Relaxed structures: Pd2Si

In strained Pd2Si, one Pd atom in 16 was replaced by Cd, Pt or Au. All runs used one cell of 24 atoms, in which the atoms and the lattice normal to the strained plane relaxed.

Cd substituting for Pd in Pd2Si (I4/mmm), under +1.5% of biaxial strain in the (001) plane, 1 in 16, relaxed in PBEsol (VASP):
{"group": "I-4m2", "cell": {"a": 8.124, "c": 11.19}, "sites": [["Cd", "2a", 0, 0, 0], ["Pd", "2b", 0, 0, 0.5], ["Pd", "2c", 0, 0.5, 0.25], ["Pd", "2d", 0, 0.5, 0.75], ["Pd", "4e", 0, 0, 0.2493], ["Pd", "4f", 0, 0.5, 0.5013], ["Pd", "8g", 0.2495, 0.2495, 0], ["Pd", "8h", 0.2481, 0.2519, 0.75], ["Si", "8i", 0, 0.249, 0.6243], ["Si", "8i", 0, 0.261, 0.131]]}

Pt substituting for Pd in Pd2Si (I4/mmm), under +1.5% of biaxial strain in the (001) plane, 1 in 16, relaxed in PBEsol (VASP):
{"group": "I-4m2", "cell": {"a": 8.124, "c": 11.082}, "sites": [["Pd", "2b", 0, 0, 0.5], ["Pd", "2c", 0, 0.5, 0.25], ["Pd", "2d", 0, 0.5, 0.75], ["Pd", "4e", 0, 0, 0.2508], ["Pd", "4f", 0, 0.5, 0.0002], ["Pd", "8g", 0.2491, 0.2491, 0.5], ["Pd", "8h", 0.2496, 0.2504, 0.25], ["Pt", "2a", 0, 0, 0], ["Si", "8i", 0, 0.2486, 0.1241], ["Si", "8i", 0, 0.2503, 0.6252]]}

Au substituting for Pd in Pd2Si (I4/mmm), under +1.5% of biaxial strain in the (001) plane, 1 in 16, relaxed in PBEsol (VASP):
{"group": "I-4m2", "cell": {"a": 8.124, "c": 11.09}, "sites": [["Au", "2a", 0, 0, 0], ["Pd", "2b", 0, 0, 0.5], ["Pd", "2c", 0, 0.5, 0.25], ["Pd", "2d", 0, 0.5, 0.75], ["Pd", "4e", 0, 0, 0.2499], ["Pd", "4f", 0, 0.5, 0.5004], ["Pd", "8g", 0.2498, 0.2498, 0.5], ["Pd", "8h", 0.2495, 0.2505, 0.75], ["Si", "8i", 0, 0.2501, 0.6248], ["Si", "8i", 0, 0.255, 0.1274]]}
